Orthorhombic Sc8Sn3GeN2 from first principles

This crystal was modelled from Sc4Sn2N (I4/mmm) by replacing 25% of the Sn by Ge in an ordered pattern.

Method
The geometry is from r2SCAN (our DFT code, 500 eV cutoff) under symmetry constraints. Single-point runs followed with the hybrid HSE06 (our DFT code). Values from PBEsol (our DFT code) follow a separate relaxation.

Computing times, on virtual CPUs of a shared AMD EPYC server
Method | k-points | One run
r2SCAN (our DFT code) | 6×6×6 | 3.4 min on 1 CPU
r2SCAN (VASP) | 6×6×6 | not given
PBEsol (our DFT code) | 6×6×6 | 2.2 min on 1 CPU
HSE06 (our DFT code) | 6×6×6 | 2.2 min on 12 CPUs
HSE03 (our DFT code) | 6×6×6 | 88 s on 12 CPUs
One run is the wall time to compute the 14-atom cell from scratch, at fixed geometry with those k-points, plus any analysis of its bands, orbitals and charges, which differs between methods.

HSE06 tends to make a metal's bands too wide and its moments too large, so a GGA is often nearer to measurement. The density of states is a broadened average over interpolated bands, and can be 20% or more from the value at the Fermi level itself. The k-mesh alone can make changes of about 3% in the density of states, so its trend here is hardly resolved.

Structure
{"space_group": "Amm2 (No. 38)", "abc_angstrom": [6.141, 6.14, 14.781], "angles": [90, 90, 90], "sites": [["N", "2a", 0, 0, 0.9996], ["N", "2b", 0.5, 0, 0.5016], ["Sc", "8f", 0.2465, 0.2524, 0.0017], ["Sc", "2a", 0, 0, 0.8389], ["Sc", "2b", 0.5, 0, 0.3468], ["Sc", "2b", 0.5, 0, 0.6555], ["Sc", "2a", 0, 0, 0.1551], ["Ge", "2a", 0, 0, 0.6391], ["Sn", "2b", 0.5, 0, 0.1461], ["Sn", "2b", 0.5, 0, 0.8562], ["Sn", "2a", 0, 0, 0.3543]]}

Stability
At 0 K, the machine-learned potential PET-MAD-S 1.6 finds no imaginary vibration in a supercell of 56 atoms. Its r2SCAN energy of mixing from Sc4Sn2N and Sc4Ge2N in the I4/mmm structure is +12 meV/atom.

Properties
Formation energy (eV/atom): r2SCAN gives −1.179, PBEsol gives −1.132
Volume per atom (Å³): r2SCAN gives 19.91, PBEsol gives 19.36
Density of states within 0.4 eV of E_F (states/eV per atom): r2SCAN gives 0.65, HSE06 gives 0.57, PBEsol gives 0.64

It has no band gap in r2SCAN, and the states at the Fermi level are mainly Sc d. It has none in HSE06 or HSE03 either.